Relaxed structures: Hf4TiS2Se8

One point defect at a time was put into Hf4TiS2Se8: Se vacancy (site 3 of 8); S-on-Hf antisite (site 1 of 4); Ti-on-Hf antisite (site 1 of 4). The perfect cell has 45 atoms. Its lattice was held, and the atoms relaxed.

Hf4TiS2Se8 (P3m1), relaxed in PBE+D3(BJ):
{"group": "P3m1", "cell": {"a": 3.653, "c": 29.877}, "sites": [["Hf", "1a", 0, 0, 0.1976], ["Hf", "1a", 0, 0, 0.4026], ["Hf", "1a", 0, 0, 0.6012], ["Hf", "1a", 0, 0, 0.7998], ["S", "1b", "1/3", "2/3", 0.5532], ["S", "1c", "2/3", "1/3", 0.6493], ["Se", "1b", "1/3", "2/3", 0.1435], ["Se", "1b", "1/3", "2/3", 0.3485], ["Se", "1b", "1/3", "2/3", 0.7458], ["Se", "1b", "1/3", "2/3", 0.9491], ["Se", "1c", "2/3", "1/3", 0.0484], ["Se", "1c", "2/3", "1/3", 0.2517], ["Se", "1c", "2/3", "1/3", 0.4566], ["Se", "1c", "2/3", "1/3", 0.8539], ["Ti", "1a", 0, 0, 0.9987]]}

A neutral Se vacancy (site 3 of 8) in Hf4TiS2Se8 (P3m1), 45-atom cell, relaxed in r2SCAN+D3(BJ):
{"group": "P31m", "cell": {"a": 6.391, "c": 30.508}, "sites": [["Hf", "3c", 0, "1/3", 0.7993], ["Hf", "3c", 0, 0.3335, 0.1977], ["Hf", "3c", 0, 0.3336, 0.6013], ["Hf", "3c", 0, 0.3813, 0.4058], ["S", "1a", 0, 0, 0.555], ["S", "2b", "1/3", "2/3", 0.5547], ["S", "3c", 0, 0.6667, 0.6473], ["Se", "1a", 0, 0, 0.1461], ["Se", "1a", 0, 0, 0.7473], ["Se", "1a", 0, 0, 0.9507], ["Se", "2b", "1/3", "2/3", 0.1461], ["Se", "2b", "1/3", "2/3", 0.3494], ["Se", "2b", "1/3", "2/3", 0.7473], ["Se", "2b", "1/3", "2/3", 0.9507], ["Se", "3c", 0, 0.6667, 0.8511], ["Se", "3c", 0, 0.6667, 0.0464], ["Se", "3c", 0, 0.6672, 0.2499], ["Se", "3c", 0, 0.6946, 0.4548], ["Ti", "3c", 0, "1/3", 0.9985]]}

A neutral Se vacancy (site 3 of 8) in Hf4TiS2Se8 (P3m1), 45-atom cell, relaxed in PBE+D3(BJ):
{"group": "P31m", "cell": {"a": 6.327, "c": 29.877}, "sites": [["Hf", "3c", 0, "1/3", 0.7997], ["Hf", "3c", 0, 0.3336, 0.197], ["Hf", "3c", 0, 0.3338, 0.6015], ["Hf", "3c", 0, 0.378, 0.4054], ["S", "1a", 0, 0, 0.5534], ["S", "2b", "1/3", "2/3", 0.5529], ["S", "3c", 0, 0.6667, 0.6494], ["Se", "1a", 0, 0, 0.1432], ["Se", "1a", 0, 0, 0.7456], ["Se", "1a", 0, 0, 0.9488], ["Se", "2b", "1/3", "2/3", 0.1432], ["Se", "2b", "1/3", "2/3", 0.3471], ["Se", "2b", "1/3", "2/3", 0.7456], ["Se", "2b", "1/3", "2/3", 0.9488], ["Se", "3c", 0, 0.6667, 0.8538], ["Se", "3c", 0, 0.6667, 0.0481], ["Se", "3c", 0, 0.6673, 0.2515], ["Se", "3c", 0, 0.6918, 0.4569], ["Ti", "3c", 0, 0.3333, 0.9984]]}

A neutral S-on-Hf antisite (site 1 of 4) in Hf4TiS2Se8 (P3m1), 45-atom cell, relaxed in r2SCAN+D3(BJ):
{"group": "P31m", "cell": {"a": 6.391, "c": 30.508}, "sites": [["Hf", "1a", 0, 0, 0.4026], ["Hf", "1a", 0, 0, 0.6011], ["Hf", "1a", 0, 0, 0.7995], ["Hf", "2b", "1/3", "2/3", 0.1921], ["Hf", "2b", "1/3", "2/3", 0.4029], ["Hf", "2b", "1/3", "2/3", 0.6011], ["Hf", "2b", "1/3", "2/3", 0.7995], ["S", "1a", 0, 0, 0.2081], ["S", "3c", 0, 0.3333, 0.6473], ["S", "3c", 0, 0.6667, 0.5549], ["Se", "3c", 0, 0.3217, 0.2481], ["Se", "3c", 0, 0.3328, 0.4547], ["Se", "3c", 0, 0.3333, 0.8514], ["Se", "3c", 0, 0.3345, 0.0469], ["Se", "3c", 0, 0.6659, 0.3509], ["Se", "3c", 0, 0.6667, 0.7476], ["Se", "3c", 0, 0.6674, 0.9513], ["Se", "3c", 0, 0.6805, 0.1471], ["Ti", "1a", 0, 0, 0.9997], ["Ti", "2b", "1/3", "2/3", 0.9988]]}

A neutral S-on-Hf antisite (site 1 of 4) in Hf4TiS2Se8 (P3m1), 45-atom cell, relaxed in PBE+D3(BJ):
{"group": "P31m", "cell": {"a": 6.327, "c": 29.877}, "sites": [["Hf", "1a", 0, 0, 0.4016], ["Hf", "1a", 0, 0, 0.601], ["Hf", "1a", 0, 0, 0.8], ["Hf", "2b", "1/3", "2/3", 0.1979], ["Hf", "2b", "1/3", "2/3", 0.4022], ["Hf", "2b", "1/3", "2/3", 0.601], ["Hf", "2b", "1/3", "2/3", 0.8], ["S", "1a", 0, 0, 0.1972], ["S", "3c", 0, 0.3333, 0.6491], ["S", "3c", 0, 0.6667, 0.5529], ["Se", "3c", 0, 0.3178, 0.2493], ["Se", "3c", 0, 0.3324, 0.456], ["Se", "3c", 0, 0.3333, 0.8541], ["Se", "3c", 0, 0.3353, 0.0491], ["Se", "3c", 0, 0.6653, 0.3479], ["Se", "3c", 0, 0.6667, 0.7459], ["Se", "3c", 0, 0.6678, 0.9497], ["Se", "3c", 0, 0.682, 0.1459], ["Ti", "1a", 0, 0, 0.9999], ["Ti", "2b", "1/3", "2/3", 0.999]]}

A neutral Ti-on-Hf antisite (site 1 of 4) in Hf4TiS2Se8 (P3m1), 45-atom cell, relaxed in r2SCAN+D3(BJ):
{"group": "P31m", "cell": {"a": 6.391, "c": 30.508}, "sites": [["Hf", "1a", 0, 0, 0.402], ["Hf", "1a", 0, 0, 0.601], ["Hf", "1a", 0, 0, 0.7997], ["Hf", "2b", "1/3", "2/3", 0.1978], ["Hf", "2b", "1/3", "2/3", 0.402], ["Hf", "2b", "1/3", "2/3", 0.601], ["Hf", "2b", "1/3", "2/3", 0.7997], ["S", "3c", 0, "1/3", 0.6472], ["S", "3c", 0, 0.6667, 0.5548], ["Se", "3c", 0, 0.3233, 0.2483], ["Se", "3c", 0, 0.3332, 0.4539], ["Se", "3c", 0, 0.3333, 0.8516], ["Se", "3c", 0, 0.3335, 0.0474], ["Se", "3c", 0, 0.6665, 0.3501], ["Se", "3c", 0, 0.6667, 0.7478], ["Se", "3c", 0, 0.6667, 0.9518], ["Se", "3c", 0, 0.6763, 0.1472], ["Ti", "1a", 0, 0, 0.1974], ["Ti", "1a", 0, 0, 0.9996], ["Ti", "2b", "1/3", "2/3", 0.9995]]}

A neutral Ti-on-Hf antisite (site 1 of 4) in Hf4TiS2Se8 (P3m1), 45-atom cell, relaxed in PBE+D3(BJ):
{"group": "P31m", "cell": {"a": 6.327, "c": 29.877}, "sites": [["Hf", "1a", 0, 0, 0.4013], ["Hf", "1a", 0, 0, 0.6009], ["Hf", "1a", 0, 0, 0.8004], ["Hf", "2b", "1/3", "2/3", 0.1976], ["Hf", "2b", "1/3", "2/3", 0.4014], ["Hf", "2b", "1/3", "2/3", 0.6009], ["Hf", "2b", "1/3", "2/3", 0.8004], ["S", "3c", 0, 0.3333, 0.649], ["S", "3c", 0, 0.6667, 0.5528], ["Se", "3c", 0, 0.323, 0.25], ["Se", "3c", 0, 0.3333, 0.4554], ["Se", "3c", 0, 0.3333, 0.8545], ["Se", "3c", 0, 0.3334, 0.0497], ["Se", "3c", 0, 0.6665, 0.3473], ["Se", "3c", 0, 0.6667, 0.7463], ["Se", "3c", 0, "2/3", 0.9503], ["Se", "3c", 0, 0.6764, 0.1447], ["Ti", "1a", 0, 0, 0], ["Ti", "1a", 0, 0, 0.1969], ["Ti", "2b", "1/3", "2/3", 0]]}
